Relaxed structures: CaMg2S3

In CaMg2S3, a fraction x of the S atoms was replaced by Te. Every composition used one cell of 12 atoms with 6 of these sites, and the atoms and the lattice relaxed.

CaMg2S3 (C2/m), relaxed in PBEsol (our DFT code):
{"group": "C2/m", "cell": {"a": 6.534, "b": 3.773, "c": 9.238, "beta": 90.0}, "sites": [["Ca", "2a", 0, 0, 0], ["Mg", "4i", 0.1667, 0.5, 0.3403], ["S", "2c", 0, 0, 0.5], ["S", "4i", 0.1666, 0.5, 0.8158]]}

CaMg2S3 (C2/m), relaxed in LDA (VASP):
{"group": "C2/m", "cell": {"a": 6.468, "b": 3.735, "c": 9.148, "beta": 90.0}, "sites": [["Ca", "2a", 0, 0, 0], ["Mg", "4i", 0.1667, 0.5, 0.3403], ["S", "2c", 0, 0, 0.5], ["S", "4i", 0.1666, 0.5, 0.8156]]}

CaMg2S3 (C2/m), relaxed in GAM (VASP):
{"group": "C2/m", "cell": {"a": 6.617, "b": 3.821, "c": 9.368, "beta": 90.01}, "sites": [["Ca", "2a", 0, 0, 0], ["Mg", "4i", 0.1669, 0.5, 0.3408], ["S", "2c", 0, 0, 0.5], ["S", "4i", 0.1665, 0.5, 0.8153]]}

CaMg2S3 (started in C2/m), relaxed in r2SCAN (our DFT code):
{"group": "P-3m1", "cell": {"a": 3.795, "c": 9.31}, "sites": [["Ca", "1a", 0, 0, 0], ["Mg", "2d", "1/3", "2/3", 0.6592], ["S", "1b", 0, 0, 0.5], ["S", "2d", "1/3", "2/3", 0.185]]}

Ca2Mg4TeS5 (C2/m), relaxed in GAM (VASP):
{"group": "C2/m", "cell": {"a": 20.257, "b": 3.898, "c": 6.93, "beta": 109.01}, "sites": [["Ca", "4i", 0.245, 0.5, 0.753], ["Mg", "4i", 0.0837, 0, 0.3736], ["Mg", "4i", 0.0866, 0.5, 0.9304], ["S", "2a", 0, 0, 0], ["S", "4i", 0.1614, 0.5, 0.325], ["S", "4i", 0.1619, 0, 0.8458], ["Te", "2d", 0, 0.5, 0.5]]}

Ca2Mg4TeS5 (C2/m), relaxed in r2SCAN (our DFT code):
{"group": "C2/m", "cell": {"a": 20.177, "b": 3.889, "c": 6.762, "beta": 109.56}, "sites": [["Ca", "4i", 0.2471, 0.5, 0.7545], ["Mg", "4i", 0.0834, 0.5, 0.9318], ["Mg", "4i", 0.0871, 0, 0.3991], ["S", "2a", 0, 0, 0], ["S", "4i", 0.1602, 0, 0.8321], ["S", "4i", 0.1618, 0.5, 0.3243], ["Te", "2d", 0, 0.5, 0.5]]}

Ca2Mg4Te3S3 (C2/m), relaxed in LDA (VASP):
{"group": "C2/m", "cell": {"a": 20.567, "b": 3.974, "c": 7.095, "beta": 108.96}, "sites": [["Ca", "4i", 0.2377, 0.5, 0.7743], ["Mg", "4i", 0.075, 0, 0.3672], ["Mg", "4i", 0.0832, 0.5, 0.9205], ["S", "2a", 0, 0, 0], ["S", "4i", 0.158, 0, 0.8497], ["Te", "2d", 0, 0.5, 0.5], ["Te", "4i", 0.1648, 0.5, 0.3276]]}

Ca2Mg4Te3S3 (C2/m), relaxed in GAM (VASP):
{"group": "C2/m", "cell": {"a": 21.144, "b": 4.046, "c": 7.572, "beta": 107.53}, "sites": [["Ca", "4i", 0.2372, 0.5, 0.7714], ["Mg", "4i", 0.0663, 0, 0.3335], ["Mg", "4i", 0.0909, 0.5, 0.9297], ["S", "2a", 0, 0, 0], ["S", "4i", 0.1627, 0, 0.8771], ["Te", "2d", 0, 0.5, 0.5], ["Te", "4i", 0.1623, 0.5, 0.3347]]}

Ca2Mg4Te3S3 (C2/m), relaxed in r2SCAN (our DFT code):
{"group": "C2/m", "cell": {"a": 20.941, "b": 4.022, "c": 7.321, "beta": 108.28}, "sites": [["Ca", "4i", 0.2382, 0.5, 0.7711], ["Mg", "4i", 0.0704, 0, 0.3503], ["Mg", "4i", 0.0866, 0.5, 0.9216], ["S", "2a", 0, 0, 0], ["S", "4i", 0.1603, 0, 0.8614], ["Te", "2d", 0, 0.5, 0.5], ["Te", "4i", 0.1626, 0.5, 0.3296]]}

Ca2Mg4Te5S (C2/m), relaxed in GAM (VASP):
{"group": "C2/m", "cell": {"a": 22.36, "b": 4.314, "c": 7.437, "beta": 109.1}, "sites": [["Ca", "4i", 0.2476, 0, 0.237], ["Mg", "4i", 0.0729, 0.5, 0.2768], ["Mg", "4i", 0.0758, 0, 0.731], ["S", "2d", 0, 0.5, 0.5], ["Te", "2a", 0, 0, 0], ["Te", "4i", 0.1546, 0.5, 0.9879], ["Te", "4i", 0.1565, 0, 0.4937]]}

Ca2Mg4Te5S (C2/m), relaxed in r2SCAN (our DFT code):
{"group": "C2/m", "cell": {"a": 22.048, "b": 4.223, "c": 7.312, "beta": 109.24}, "sites": [["Ca", "4i", 0.2478, 0, 0.2393], ["Mg", "4i", 0.074, 0, 0.7272], ["Mg", "4i", 0.0757, 0.5, 0.2654], ["S", "2d", 0, 0.5, 0.5], ["Te", "2a", 0, 0, 0], ["Te", "4i", 0.1542, 0.5, 0.9856], ["Te", "4i", 0.1571, 0, 0.4934]]}

CaMg2Te3 (C2/m), relaxed in PBEsol (our DFT code):
{"group": "C2/m", "cell": {"a": 7.38, "b": 4.265, "c": 10.48, "beta": 90.0}, "sites": [["Ca", "2a", 0, 0, 0], ["Mg", "4i", 0.1667, 0.5, 0.6613], ["Te", "2c", 0, 0, 0.5], ["Te", "4i", 0.1666, 0.5, 0.1829]]}

CaMg2Te3 (C2/m), relaxed in LDA (VASP):
{"group": "C2/m", "cell": {"a": 7.312, "b": 4.225, "c": 10.383, "beta": 90.0}, "sites": [["Ca", "2a", 0, 0, 0], ["Mg", "4i", 0.1667, 0.5, 0.6616], ["Te", "2c", 0, 0, 0.5], ["Te", "4i", 0.1666, 0.5, 0.1825]]}

CaMg2Te3 (C2/m), relaxed in GAM (VASP):
{"group": "C2/m", "cell": {"a": 7.594, "b": 4.388, "c": 10.764, "beta": 90.01}, "sites": [["Ca", "2a", 0, 0, 0], ["Mg", "4i", 0.1666, 0.5, 0.3387], ["Te", "2c", 0, 0, 0.5], ["Te", "4i", 0.1666, 0.5, 0.8169]]}

CaMg2Te3 (C2/m), relaxed in r2SCAN (our DFT code):
{"group": "C2/m", "cell": {"a": 7.452, "b": 4.305, "c": 10.584, "beta": 90.0}, "sites": [["Ca", "2a", 0, 0, 0], ["Mg", "4i", 0.1667, 0.5, 0.339], ["Te", "2c", 0, 0, 0.5], ["Te", "4i", 0.1666, 0.5, 0.8167]]}
